BaTiIrIn (F-43m)

This crystal was derived from MgTiIrIn (F-43m) by replacing Mg by Ba.

PBEsol: plane-wave DFT (Quantum ESPRESSO), gave the structure
PET-OMat-S: machine-learned potential, relaxed for itself
r2SCAN: meta-GGA DFT (GPAW), relaxed for itself

Computing times, on virtual CPUs of a shared Intel Xeon server
Method | k-points | One run
PBEsol (Quantum ESPRESSO) | 8×8×8 | 6.4 min on 1 CPU
r2SCAN (GPAW) | 8×8×8 | not given
PET-OMat-S | n/a | under 1 s on 1 CPU
One run is the wall time to compute the 4-atom cell from scratch, at fixed geometry with those k-points, plus any analysis of its bands, orbitals and charges, which differs between methods.

A machine-learned potential finds that this structure, once disturbed, distorts and gains at least 608 meV per atom. Spin-orbit coupling is left out of the properties listed below, though the crystal holds Ir.

data_BaTiIrIn
_symmetry_space_group_name_H-M 'F-43m'
_symmetry_Int_Tables_number 216
_cell_length_a 6.91
_cell_length_b 6.91
_cell_length_c 6.91
_cell_angle_alpha 90
_cell_angle_beta 90
_cell_angle_gamma 90
loop_
_atom_site_label
_atom_site_fract_x
_atom_site_fract_y
_atom_site_fract_z
Ba1 0 0 0
Ti1 0.25 0.25 0.25
In1 0.25 0.25 0.75
Ir1 0 0 0.5

Property | Method and value
Band gap (eV) | PBEsol gives 0.00, r2SCAN gives 0.20
Formation energy (eV/atom) | PBEsol gives 0.205, PET-OMat-S gives 0.272, r2SCAN gives 0.198
Volume per atom (Å³) | PBEsol gives 20.62, PET-OMat-S gives 21.99, r2SCAN gives 21.43
Highest TO phonon at Γ (cm⁻¹) | PBEsol gives 169, PET-OMat-S gives 161, r2SCAN gives 167

It has no band gap in PBEsol.

At 0 K, PBEsol finds no imaginary vibration at the zone centre, though PBEsol in the program VASP finds it unstable against strain. In PBEsol it is unstable against its elements.